Relaxed structures: BaFe2OS2

In BaFe2OS2, every Ba atom was replaced by Ca, Sr or Pb. Each began in the structure of BaFe2OS2, and the atoms and the lattice relaxed within its symmetry.

PbFe2OS2 (Pmmn), held on the lattice of BaFe2OS2, spin-polarized, relaxed in PBEsol (Quantum ESPRESSO):
{"group": "Pmmn", "origin": 2, "cell": {"a": 3.864, "b": 9.445, "c": 6.469}, "sites": [["Fe", "4e", 0.25, 0.0629, 0.1096], ["O", "2a", 0.25, 0.25, 0.2315], ["Pb", "2b", 0.25, 0.75, 0.5332], ["S", "4e", 0.25, 0.0405, 0.752]]}
